Relaxed structures: NbS

In NbS, one S atom in 18 was replaced by B or F. All runs used one cell of 36 atoms, in which the atoms and the lattice relaxed.

B substituting for S in NbS (P3m1), 1 in 18, relaxed in r2SCAN:
{"group": "R3m", "cell": {"a": 9.887, "c": 19.729}, "sites": [["B", "3a", 0, 0, 0.6941], ["Nb", "9b", 0.213, 0.1065, 0.6136], ["Nb", "9b", 0.2131, 0.1066, 0.7751], ["Nb", "9b", 0.2212, 0.1106, 0.9445], ["Nb", "9b", 0.2212, 0.1106, 0.1112], ["Nb", "9b", 0.222, 0.444, 0.9449], ["Nb", "9b", 0.2222, 0.4444, 0.1109], ["S", "3a", 0, 0, 0.0279], ["S", "3a", 0, 0, 0.1958], ["S", "3a", 0, 0, 0.3615], ["S", "3a", 0, 0, 0.5281], ["S", "3a", 0, 0, 0.8597], ["S", "18c", 0.0002, 0.3345, 0.1944], ["S", "18c", 0.0007, 0.3316, 0.6944]]}

B substituting for S in NbS (P3m1), 1 in 18, relaxed in PBEsol:
{"group": "R3m", "cell": {"a": 9.781, "c": 19.571}, "sites": [["B", "3a", 0, 0, 0.0275], ["Nb", "9b", 0.2142, 0.1071, 0.9464], ["Nb", "9b", 0.2144, 0.1072, 0.1089], ["Nb", "9b", 0.2213, 0.1106, 0.2778], ["Nb", "9b", 0.2213, 0.1107, 0.4446], ["Nb", "9b", 0.2219, 0.4437, 0.2782], ["Nb", "9b", 0.222, 0.4441, 0.4442], ["S", "3a", 0, 0, 0.1931], ["S", "3a", 0, 0, 0.3612], ["S", "3a", 0, 0, 0.5291], ["S", "3a", 0, 0, 0.6947], ["S", "3a", 0, 0, 0.8614], ["S", "18c", 0.0004, 0.3346, 0.5277], ["S", "18c", 0.0007, 0.3313, 0.0277]]}

B substituting for S in NbS (P3m1), 1 in 18, relaxed in HSE06:
{"group": "R3m", "cell": {"a": 9.801, "c": 19.597}, "sites": [["B", "3a", 0, 0, 0.6941], ["Nb", "9b", 0.2138, 0.1069, 0.6133], ["Nb", "9b", 0.2139, 0.1069, 0.7753], ["Nb", "9b", 0.2208, 0.1104, 0.1114], ["Nb", "9b", 0.2209, 0.1104, 0.9443], ["Nb", "9b", 0.2221, 0.4442, 0.9448], ["Nb", "9b", 0.2221, 0.1111, 0.4443], ["S", "3a", 0, 0, 0.0279], ["S", "3a", 0, 0, 0.196], ["S", "3a", 0, 0, 0.3615], ["S", "3a", 0, 0, 0.5283], ["S", "3a", 0, 0, 0.8595], ["S", "18c", 0.0004, 0.3346, 0.1944], ["S", "18c", 0.0009, 0.3318, 0.6944]]}

B substituting for S in NbS (P3m1), 1 in 18, relaxed in HISS:
{"group": "R3m", "cell": {"a": 9.777, "c": 19.567}, "sites": [["B", "3a", 0, 0, 0.0275], ["Nb", "9b", 0.2132, 0.1066, 0.9469], ["Nb", "9b", 0.2132, 0.1066, 0.1084], ["Nb", "9b", 0.2206, 0.1103, 0.2778], ["Nb", "9b", 0.2209, 0.1104, 0.4445], ["Nb", "9b", 0.2219, 0.1109, 0.7776], ["Nb", "9b", 0.2222, 0.4444, 0.2782], ["S", "3a", 0, 0, 0.1929], ["S", "3a", 0, 0, 0.3614], ["S", "3a", 0, 0, 0.5293], ["S", "3a", 0, 0, 0.6948], ["S", "3a", 0, 0, 0.8616], ["S", "18c", 0.0003, 0.3347, 0.5277], ["S", "18c", 0.0008, 0.3318, 0.0277]]}

F substituting for S in NbS (P3m1), 1 in 18, relaxed in r2SCAN:
{"group": "R3m", "cell": {"a": 9.845, "c": 20.042}, "sites": [["F", "3a", 0, 0, 0.7258], ["Nb", "9b", 0.2198, 0.4396, 0.4457], ["Nb", "9b", 0.2201, 0.4403, 0.2735], ["Nb", "9b", 0.2203, 0.4406, 0.611], ["Nb", "9b", 0.2208, 0.1104, 0.4428], ["Nb", "9b", 0.2217, 0.4434, 0.9443], ["Nb", "9b", 0.2222, 0.1111, 0.1105], ["S", "3a", 0, 0, 0.0276], ["S", "3a", 0, 0, 0.1942], ["S", "3a", 0, 0, 0.3604], ["S", "3a", 0, 0, 0.5309], ["S", "3a", 0, 0, 0.863], ["S", "18c", 0.0002, 0.3349, 0.8595], ["S", "18c", 0.0049, 0.3369, 0.3596]]}

F substituting for S in NbS (P3m1), 1 in 18, relaxed in PBEsol:
{"group": "R3m", "cell": {"a": 9.744, "c": 19.86}, "sites": [["F", "3a", 0, 0, 0.7241], ["Nb", "9b", 0.2199, 0.4397, 0.4456], ["Nb", "9b", 0.2201, 0.4402, 0.2738], ["Nb", "9b", 0.2208, 0.4415, 0.6109], ["Nb", "9b", 0.2209, 0.1105, 0.443], ["Nb", "9b", 0.2218, 0.4436, 0.9443], ["Nb", "9b", 0.2219, 0.111, 0.1105], ["S", "3a", 0, 0, 0.0273], ["S", "3a", 0, 0, 0.1941], ["S", "3a", 0, 0, 0.3603], ["S", "3a", 0, 0, 0.5308], ["S", "3a", 0, 0, 0.8623], ["S", "18c", 0.0003, 0.3349, 0.8597], ["S", "18c", 0.0047, 0.3366, 0.3598]]}

F substituting for S in NbS (P3m1), 1 in 18, relaxed in HSE06:
{"group": "R3m", "cell": {"a": 9.765, "c": 19.899}, "sites": [["F", "3a", 0, 0, 0.7272], ["Nb", "9b", 0.2194, 0.4389, 0.4456], ["Nb", "9b", 0.2196, 0.4392, 0.2737], ["Nb", "9b", 0.22, 0.44, 0.611], ["Nb", "9b", 0.2202, 0.1101, 0.4429], ["Nb", "9b", 0.2217, 0.4435, 0.9443], ["Nb", "9b", 0.2222, 0.4444, 0.7771], ["S", "3a", 0, 0, 0.0277], ["S", "3a", 0, 0, 0.194], ["S", "3a", 0, 0, 0.3604], ["S", "3a", 0, 0, 0.5315], ["S", "3a", 0, 0, 0.8636], ["S", "18c", 0.0002, 0.3352, 0.8592], ["S", "18c", 0.0043, 0.3361, 0.3594]]}

F substituting for S in NbS (P3m1), 1 in 18, relaxed in HISS:
{"group": "R3m", "cell": {"a": 9.738, "c": 19.882}, "sites": [["F", "3a", 0, 0, 0.7282], ["Nb", "9b", 0.2193, 0.4386, 0.4457], ["Nb", "9b", 0.2194, 0.4389, 0.2737], ["Nb", "9b", 0.2196, 0.4393, 0.611], ["Nb", "9b", 0.2201, 0.1101, 0.4429], ["Nb", "9b", 0.2215, 0.4431, 0.9443], ["Nb", "9b", 0.222, 0.4441, 0.7771], ["S", "3a", 0, 0, 0.028], ["S", "3a", 0, 0, 0.1941], ["S", "3a", 0, 0, 0.3604], ["S", "3a", 0, 0, 0.5314], ["S", "3a", 0, 0, 0.8641], ["S", "18c", 0.0002, 0.3353, 0.8591], ["S", "18c", 0.0044, 0.3362, 0.3593]]}
